Relaxed structures: SrCaRu2O6

A uniaxial stress strained SrCaRu2O6 along [100]. Positive strain is tensile. The atoms and the rest of the lattice relaxed, so that the only stress is the imposed one.

SrCaRu2O6 (I-42m), spin-polarized, unstable to distortion according to a learned potential, relaxed in PBE (VASP):
{"group": "I-42m", "cell": {"a": 5.494, "c": 8.003}, "sites": [["Ca", "2b", 0, 0, 0.5], ["O", "4c", 0, 0.5, 0], ["O", "8i", 0.1906, 0.1906, 0.2618], ["Ru", "4d", 0, 0.5, 0.25], ["Sr", "2a", 0, 0, 0]]}

SrCaRu2O6 (I-42m), -3% uniaxial strain along [100], spin-polarized, relaxed in PBE (VASP):
{"group": "I222", "cell": {"a": 5.33, "b": 5.567, "c": 8.055}, "sites": [["Ca", "2c", 0, 0, 0.5], ["O", "2b", 0, 0.5, 0.5], ["O", "2d", 0, 0.5, 0], ["O", "8k", 0.1859, 0.1908, 0.2617], ["Ru", "4j", 0, 0.5, 0.25], ["Sr", "2a", 0, 0, 0]]}

SrCaRu2O6 (I-42m), -1.5% uniaxial strain along [100], spin-polarized, relaxed in PBE (VASP):
{"group": "I222", "cell": {"a": 5.412, "b": 5.53, "c": 8.029}, "sites": [["Ca", "2c", 0, 0, 0.5], ["O", "2b", 0, 0.5, 0.5], ["O", "2d", 0, 0.5, 0], ["O", "8k", 0.1883, 0.1907, 0.2617], ["Ru", "4j", 0, 0.5, 0.25], ["Sr", "2a", 0, 0, 0]]}

SrCaRu2O6 (I-42m), +1.5% uniaxial strain along [100], spin-polarized, relaxed in PBE (VASP):
{"group": "I222", "cell": {"a": 5.46, "b": 5.577, "c": 7.976}, "sites": [["Ca", "2c", 0, 0, 0.5], ["O", "2b", 0, 0.5, 0.5], ["O", "2d", 0, 0.5, 0], ["O", "8k", 0.1904, 0.1926, 0.7382], ["Ru", "4j", 0, 0.5, 0.25], ["Sr", "2a", 0, 0, 0]]}

SrCaRu2O6 (I-42m), +3% uniaxial strain along [100], spin-polarized, relaxed in PBE (VASP):
{"group": "I222", "cell": {"a": 5.427, "b": 5.659, "c": 7.951}, "sites": [["Ca", "2c", 0, 0, 0.5], ["O", "2b", 0, 0.5, 0.5], ["O", "2d", 0, 0.5, 0], ["O", "8k", 0.1902, 0.1944, 0.7381], ["Ru", "4j", 0, 0.5, 0.25], ["Sr", "2a", 0, 0, 0]]}

SrCaRu2O6 (I-42m), +3% uniaxial strain along [100], other dimensions held, spin-polarized, relaxed in PBE (VASP):
{"group": "I222", "cell": {"a": 5.494, "b": 5.659, "c": 8.003}, "sites": [["Ca", "2c", 0, 0, 0.5], ["O", "2b", 0, 0.5, 0.5], ["O", "2d", 0, 0.5, 0], ["O", "8k", 0.1916, 0.1945, 0.7381], ["Ru", "4j", 0, 0.5, 0.25], ["Sr", "2a", 0, 0, 0]]}
